Relaxed structures: CaMg6Y

In CaMg6Y, every Y atom was replaced by Sc or La. Each began in the structure of CaMg6Y, and the atoms and the lattice relaxed within its symmetry.

CaMg6Y (P-6m2), relaxed in r2SCAN-L (VASP):
{"group": "P-6m2", "cell": {"a": 6.701, "c": 5.171}, "sites": [["Ca", "1a", 0, 0, 0], ["Mg", "3j", 0.0085, 0.5042, 0], ["Mg", "3k", 0.1753, 0.3506, 0.5], ["Y", "1f", "2/3", "1/3", 0.5]]}

CaMg6Sc (P-6m2), relaxed in PBEsol (our DFT code):
{"group": "P-6m2", "cell": {"a": 6.583, "c": 5.145}, "sites": [["Ca", "1a", 0, 0, 0], ["Mg", "3j", 0.5014, 0.0028, 0], ["Mg", "3k", 0.173, 0.3459, 0.5], ["Sc", "1f", "2/3", "1/3", 0.5]]}

CaMg6Sc (P-6m2), relaxed in r2SCAN-L (VASP):
{"group": "P-6m2", "cell": {"a": 6.566, "c": 5.127}, "sites": [["Ca", "1a", 0, 0, 0], ["Mg", "3j", 0.5004, 0.0009, 0], ["Mg", "3k", 0.1742, 0.3483, 0.5], ["Sc", "1f", "2/3", "1/3", 0.5]]}

CaMg6La (P-6m2), relaxed in r2SCAN-L (VASP):
{"group": "P-6m2", "cell": {"a": 6.875, "c": 5.201}, "sites": [["Ca", "1a", 0, 0, 0], ["La", "1f", "2/3", "1/3", 0.5], ["Mg", "3j", 0.0183, 0.5091, 0], ["Mg", "3k", 0.179, 0.358, 0.5]]}

CaMg6Sc (P-6m2), held on the lattice of CaMg6Y, relaxed in r2SCAN (our DFT code):
{"group": "P-6m2", "cell": {"a": 6.774, "c": 5.215}, "sites": [["Ca", "1a", 0, 0, 0], ["Mg", "3j", 0.5006, 0.0013, 0], ["Mg", "3k", 0.1753, 0.3506, 0.5], ["Sc", "1f", "2/3", "1/3", 0.5]]}

CaMg6Sc (P-6m2), held on the lattice of CaMg6Y, relaxed in PBEsol (our DFT code):
{"group": "P-6m2", "cell": {"a": 6.71, "c": 5.192}, "sites": [["Ca", "1a", 0, 0, 0], ["Mg", "3j", 0.5018, 0.0035, 0], ["Mg", "3k", 0.1738, 0.3476, 0.5], ["Sc", "1f", "2/3", "1/3", 0.5]]}

CaMg6Sc (P-6m2), held on the lattice of CaMg6Y, relaxed in r2SCAN-L (VASP):
{"group": "P-6m2", "cell": {"a": 6.702, "c": 5.171}, "sites": [["Ca", "1a", 0, 0, 0], ["Mg", "3j", 0.5004, 0.0009, 0], ["Mg", "3k", 0.1748, 0.3496, 0.5], ["Sc", "1f", "2/3", "1/3", 0.5]]}
